Relaxed structures: CrO2

In CrO2, the spins of the Cr atoms were started parallel, alternating in sign from one plane of Cr to the next, or absent. The atoms, the lattice and the sizes of the moments relaxed in each state.

CrO2 (Pnma), spins ferromagnetic, relaxed in PBEsol (Quantum ESPRESSO):
{"group": "Pnma", "cell": {"a": 9.066, "b": 2.878, "c": 4.706}, "sites": [["Cr", "4c", 0.139, 0.75, 0.0421], ["O", "4c", 0.0308, 0.25, 0.2015], ["O", "4c", 0.2285, 0.25, 0.8394]]}

CrO2 (Pnma), spins ferromagnetic, relaxed in PBE (SIESTA):
{"group": "Pnma", "cell": {"a": 9.158, "b": 2.911, "c": 4.748}, "sites": [["Cr", "4c", 0.139, 0.75, 0.0407], ["O", "4c", 0.0311, 0.25, 0.201], ["O", "4c", 0.2281, 0.25, 0.8379]]}

CrO2 (Pnma), spins alternating (010) planes, relaxed in PBEsol (Quantum ESPRESSO):
{"group": "Pnma", "cell": {"a": 9.198, "b": 2.838, "c": 4.654}, "sites": [["Cr", "4c", 0.1368, 0.25, 0.0627], ["O", "4c", 0.0309, 0.75, 0.2104], ["O", "4c", 0.2259, 0.75, 0.8507]]}

CrO2 (Pnma), spins alternating (010) planes, relaxed in PBE (SIESTA):
{"group": "Pnma", "cell": {"a": 9.263, "b": 2.875, "c": 4.711}, "sites": [["Cr", "4c", 0.1367, 0.25, 0.0615], ["O", "4c", 0.0301, 0.75, 0.2097], ["O", "4c", 0.2277, 0.75, 0.8571]]}

CrO2 (Pnma), no spin, relaxed in PBEsol (Quantum ESPRESSO):
{"group": "Pnma", "cell": {"a": 9.197, "b": 2.655, "c": 4.761}, "sites": [["Cr", "4c", 0.1385, 0.75, 0.0806], ["O", "4c", 0.0163, 0.25, 0.2155], ["O", "4c", 0.2324, 0.25, 0.8645]]}

CrO2 (Pnma), no spin, relaxed in PBE (SIESTA):
{"group": "Pnma", "cell": {"a": 9.3, "b": 2.689, "c": 4.823}, "sites": [["Cr", "4c", 0.1395, 0.75, 0.0833], ["O", "4c", 0.0178, 0.25, 0.2135], ["O", "4c", 0.2317, 0.25, 0.8658]]}
